Relaxed structures: NbNF

In NbNF, every N atom was replaced by P or As. Each began in the structure of NbNF, and the atoms and the lattice relaxed within its symmetry.

NbNF (Cmmm), unstable to distortion according to a learned potential, relaxed in PBEsol (GPAW):
{"group": "Cmmm", "cell": {"a": 6.697, "b": 7.51, "c": 2.962}, "sites": [["F", "4j", 0, 0.2152, 0.5], ["N", "4g", 0.2067, 0.5, 0], ["Nb", "2a", 0, 0, 0], ["Nb", "2c", 0, 0.5, 0.5]]}
